Trigonal Nb8C5 from first principles

Nb8C5 was modelled from Ti8C5 (R-3m) by replacing Ti by Nb.

VASP relaxed the cell in PBE, with PBE PAW potentials (C, Nb_sv), a 520 eV cutoff, Gaussian smearing of 0.1 eV. A copy was also relaxed with the machine-learned potential SevenNet-l3i5.

Computing times, on virtual CPUs of a shared server
Method | k-points | One run
PBE (VASP) | 7×7×7 | 4.7 min on 2 CPUs
SevenNet-l3i5 | n/a | 1 s on 1 CPU
One run is the wall time to compute the 13-atom cell from scratch, at fixed geometry with those k-points, plus any analysis of its bands, orbitals and charges, which differs between methods.

The density of states is a broadened average over interpolated bands, and can be 20% or more from the value at the Fermi level itself. The formation energy's elemental references include diamond-cubic C.

Trigonal, R-3m (No. 166, hexagonal axes), with a = 6.282 Å, c = 15.276 Å
C 9d (0, 1/2, 1/2), 3b (0, 0, 1/2), 3a (0, 0, 0)
Nb 18h (0.1637, 0.3274, 0.0861), 6c (0, 0, 0.2477)

Property | Method and value
Formation energy (eV/atom) | PBE gives −0.588, SevenNet-l3i5 gives −0.506
Volume per atom (Å³) | PBE gives 13.39, SevenNet-l3i5 gives 13.63
Bulk modulus (GPa) | SevenNet-l3i5 gives 188
Density of states within 0.4 eV of E_F (states/eV per atom) | PBE gives 0.49

It has no band gap in PBE, and the states at the Fermi level are mainly Nb d.

At 0 K, SevenNet-l3i5 finds no imaginary vibration at the zone centre.